Relaxed structures: AlBN2

Biaxial strain was applied to AlBN2 in the (0001) plane. Positive strain is tensile. The atoms and the rest of the lattice relaxed, so that the only stress is the imposed one.

AlBN2 (P3m1), -2% biaxial strain in the (0001) plane, relaxed in PBEsol (VASP):
{"group": "P3m1", "cell": {"a": 2.794, "c": 4.698}, "sites": [["Al", "1c", "2/3", "1/3", 0.5012], ["B", "1a", 0, 0, 0.9865], ["N", "1a", 0, 0, 0.6632], ["N", "1c", "2/3", "1/3", 0.0991]]}

AlBN2 (P3m1), -1% biaxial strain in the (0001) plane, relaxed in PBEsol (VASP):
{"group": "P3m1", "cell": {"a": 2.823, "c": 4.682}, "sites": [["Al", "1c", "2/3", "1/3", 0.5027], ["B", "1a", 0, 0, 0.9863], ["N", "1a", 0, 0, 0.6619], ["N", "1c", "2/3", "1/3", 0.0991]]}

AlBN2 (P3m1), +1% biaxial strain in the (0001) plane, relaxed in PBEsol (VASP):
{"group": "P3m1", "cell": {"a": 2.88, "c": 4.648}, "sites": [["Al", "1c", "2/3", "1/3", 0.5059], ["B", "1a", 0, 0, 0.9858], ["N", "1a", 0, 0, 0.6594], ["N", "1c", "2/3", "1/3", 0.099]]}

AlBN2 (P3m1), +2% biaxial strain in the (0001) plane, relaxed in PBEsol (VASP):
{"group": "P3m1", "cell": {"a": 2.908, "c": 4.631}, "sites": [["Al", "1c", "2/3", "1/3", 0.5075], ["B", "1a", 0, 0, 0.9854], ["N", "1a", 0, 0, 0.6581], ["N", "1c", "2/3", "1/3", 0.0989]]}

AlBN2 (P3m1), +2% biaxial strain in the (0001) plane, other dimensions held, relaxed in PBEsol (VASP):
{"group": "P3m1", "cell": {"a": 2.908, "c": 4.665}, "sites": [["Al", "1c", "2/3", "1/3", 0.507], ["B", "1a", 0, 0, 0.985], ["N", "1a", 0, 0, 0.6588], ["N", "1c", "2/3", "1/3", 0.0991]]}
